Orthorhombic Mn2Fe3Pt2Co from first principles

This crystal was built from Mn2Fe3Pt2Ni (Pmm2; itself made from Fe3Pt by substitution) by replacing Ni by Co.

How was it computed?
We optimised the atoms and lattice with plane-wave PBEsol, keeping the symmetry. For comparison we relaxed it with the hybrid HSE06 and the machine-learned potential SevenNet-l3i5.

Computing times, on virtual CPUs of a shared AMD EPYC server
Method | k-points | One run
PBEsol | 11×8×8 | 3.7 min on 1 CPU
r2SCAN | 11×8×8 | 98 s on 2 CPUs
HSE06 | 9×7×7 | 98 s on 16 CPUs
HISS | 9×7×7 | 92 s on 16 CPUs
SevenNet-l3i5 | n/a | under 1 s on 1 CPU
PBEsol+DMFT (w2dynamics) | 12×6×6 | not given
One run is the wall time to compute the 8-atom cell from scratch, at fixed geometry with those k-points, plus any analysis of its bands, orbitals and charges, which differs between methods. DMFT's k-points and times are for primitive cells, which can have fewer atoms, and one run covers its bands and all the iterations of its loop.

The cell's proportions changed by 25% as it relaxed. The formation energy's elemental references include antiferromagnetic fcc Mn. HSE06 tends to make a metal's bands too wide and its moments too large, so a GGA is often nearer to measurement. The density of states is a broadened average over interpolated bands, and can be 20% or more from the value at the Fermi level itself. Bulk Mn2Fe3Pt2Co was computed with parallel spins. At its relaxed geometry under PBEsol, the lower of two antiparallel starts ends within 15 meV per magnetic atom, so the true order is left open.

What does the calculation predict?
Property | PBEsol | HSE06 | SevenNet-l3i5
Formation energy (eV/atom) | −0.008 | −0.433 | −0.076
Spin moment per atom (μB) | 2.19 | 2.52 | n/a
Volume per atom (Å³) | 12.79 | 14.04 | 12.58
Density of states at E_F (states/eV per atom) | 0.71 | 0.20 | n/a
Highest phonon at Γ (cm⁻¹) | 310 | n/a | 354

It has no band gap in PBEsol, and the states at the Fermi level are mainly Fe d and Mn d. It has none in HSE06 either. Dynamical mean-field theory (PBEsol+DMFT in w2dynamics; U = 7.3 eV and J = 0.88 eV on Co d; U = 6.6 eV and J = 0.82 eV on Fe d; U = 6 eV and J = 0.76 eV on Mn d) describes the paramagnet at 600 K. Such results depend on U and J. The paramagnet is a bad metal, in which d electrons of Mn and Fe scatter too strongly to form quasiparticles, so it has no mass enhancement. It has unscreened d moments of up to 3.5 μB.

What is known of its stability?
At 0 K, PBEsol finds no imaginary vibration at the zone centre, though SevenNet-l3i5 finds it unstable, with imaginary vibration at the zone centre (down to 81i cm⁻¹).

Where are the atoms?
The crystal is orthorhombic (Pmm2). Its primitive cell in POSCAR format:
Mn2Fe3Pt2Co
1.0
3.1205 0 0
0 5.7024 0
0 0 5.7507
Mn Fe Co Pt
2 3 1 2
Direct
0.5 0.2514 0.2483
0.5 0.7486 0.2483
0 0 0.5132
0.5 0.751 0.7487
0.5 0.249 0.7487
0 0.5 0.9913
0 0 0.0005
0 0.5 0.5009